Relaxed structures: TiO2

Films of TiO2 with (10-11) faces were cut to different thicknesses. Each has the bulk's composition, and bare surfaces. The in-plane lattice was held at the bulk's, and all atoms relaxed.

The (10-11) surface of TiO2 (P6222), 3.9 Å film, relaxed in PBEsol (GPAW):
9
Lattice="8.4906 0.0001 0 -1.9231 5.3813 0 0 0 15.947" pbc="T T F"
O 5.04 4.794 6.971
O 1.898 5.103 6.971
O 0.185 2.258 7.571
Ti 8.074 0.525 7.974
Ti 0.787 3.99 7.974
Ti 3.469 4.948 7.974
O -0.776 4.948 8.376
O 6.51 0.682 8.976
O 2.351 3.833 8.976

The (10-11) surface of TiO2 (P6222), 7.8 Å film, relaxed in PBEsol (GPAW):
18
Lattice="8.4906 0.0001 0 -1.9231 5.3813 0 0 0 19.834" pbc="T T F"
O 5.038 5.19 7.31
O -0.408 2.736 7.942
O 1.155 0.252 7.962
O 2.059 4.57 8.194
Ti 8.01 0.989 8.362
Ti 3.869 4.564 8.523
Ti 0.294 4.32 8.589
O 4.394 3.063 9.443
O 6.443 0.514 9.605
O 0.133 1.294 10.229
O 0.102 4.563 10.391
Ti 4.4 2.753 11.245
Ti 1.48 0.675 11.311
Ti 7.11 0.668 11.472
O 2.876 1.827 11.64
O 5.947 1.973 11.892
O 4.389 4.442 11.872
O 0.179 0.419 12.524
